Relaxed structures: RbMgF3

One point defect at a time was put into RbMgF3: Mg vacancy; Rb vacancy; Mg interstitial. The perfect cell has 35 atoms. Its lattice was held, and the atoms relaxed.

A neutral Mg interstitial in RbMgF3 (Pm-3m), 35-atom cell, relaxed in PBE (VASP):
36
Lattice="4.1227 -4.1227 -4.1227 -4.1227 0 -8.2455 8.2455 4.1227 0" pbc="T T T"
F 3.755 -2.176 -10.725
Mg 1.904 -2.071 -10.356
F -0.058 -1.957 -10.323
F 6.36 0.384 -10.117
Mg 6.828 -1.351 -9.576
F 2.03 1.844 -8.561
Rb -0.201 -0.148 -8.457
F 2.111 -2.135 -8.337
Rb 4.134 0.019 -8.234
F 6.179 2.132 -8.164
Rb 4.065 4.06 -8.209
Rb 8.466 0.198 -8.019
F 6.365 -1.66 -7.808
Mg 1.391 1.38 -6.854
F 1.896 -0.376 -6.493
F 4.117 -2.053 -6.171
F -2.035 0.018 -6.178
Mg 2.132 -2.201 -6.149
F 10.368 -0.037 -6.142
F 8.307 1.999 -6.121
Mg 6.34 2.119 -6.107
Mg 6.172 -1.946 -5.977
F 6.217 0.104 -5.941
F 4.458 2.274 -5.904
Rb 4.056 0.054 -4.153
F 5.929 -2.113 -4.105
F 2.078 -2.016 -4.121
Rb 8.32 0.04 -4.051
Rb 0.07 0.091 -4.136
F 6.335 2.172 -4.091
F 6.14 -0.028 -2.196
Mg 6.198 2.009 -2.188
Mg 2.016 -1.88 -2.077
F 2.011 0.093 -2.072
F 8.271 2.107 -2.078
F 4.135 2.083 -1.978
